Hexagonal UAgSi from first principles

UAgSi was built from UCuGa (P63/mmc) by replacing Cu by Ag, then replacing Ga by Si.

The geometry is from PBEsol (our DFT code, 420 eV cutoff) under symmetry constraints. Single-point runs followed with the hybrid HSE06 (our DFT code) and PBEsol+SOC (VASP).

Computing times, on virtual CPUs of a shared AMD EPYC server
Method | k-points | One run
PBEsol (our DFT code) | 9×9×7 | 66 s on 1 CPU
PBEsol+SOC (VASP) | 9×9×7 | not given
r2SCAN (VASP) | 9×9×7 | not given
SCAN+rVV10 (VASP) | 9×9×7 | not given
HSE06 (our DFT code) | 7×7×6 | 3.4 min on 8 CPUs
One run is the wall time to compute the 6-atom cell from scratch, at fixed geometry with those k-points, plus any analysis of its bands, orbitals and charges, which differs between methods.

In compounds of U, Np and Pu the orbital moment opposes the spin and is usually the larger, so a spin moment doesn't compare with a measured moment. Several 5f metals to which DFT gives moments, such as δ-Pu and UAl2, really have no magnetic order. Spin-orbit coupling is strong in a 5f shell, and a method leaves it out unless its name or settings say otherwise. PBEsol: Without a Hubbard U, the 5f levels lie too near the Fermi level, and PBEsol's volumes for magnetic 5f compounds are typically 4 to 5% below the measured ones. HSE06: A partly filled 5f shell can settle in one of several states, which need not be the lowest, nor the same in every cell. PBEsol+SOC: Without a Hubbard U, the 5f levels lie too near the Fermi level. HSE06 tends to make a metal's bands too wide and its moments too large, so a GGA is often nearer to measurement. Bulk UAgSi was computed with parallel spins. At its relaxed geometry under PBEsol, the lower of two antiparallel starts ends within 15 meV per magnetic atom, so the true order is left open.

Hexagonal, P63/mmc (No. 194), with a = 4.722 Å, c = 5.584 Å
Ag 2d (2/3, 1/3, 1/4)
Si 2c (1/3, 2/3, 1/4)
U 2a (0, 0, 0)

At 0 K, PBEsol finds no imaginary vibration at the zone centre.

Property | Method and value
Formation energy (eV/atom) | PBEsol gives −0.003
Spin moment per atom (μB) | PBEsol gives 0.77, HSE06 gives 0.94, PBEsol+SOC gives 0.64
Volume per atom (Å³) | PBEsol gives 17.97
Bulk modulus (GPa) | PBEsol gives 118

It has no band gap in PBEsol, and the states at the Fermi level are mainly U f. It has none in HSE06 either.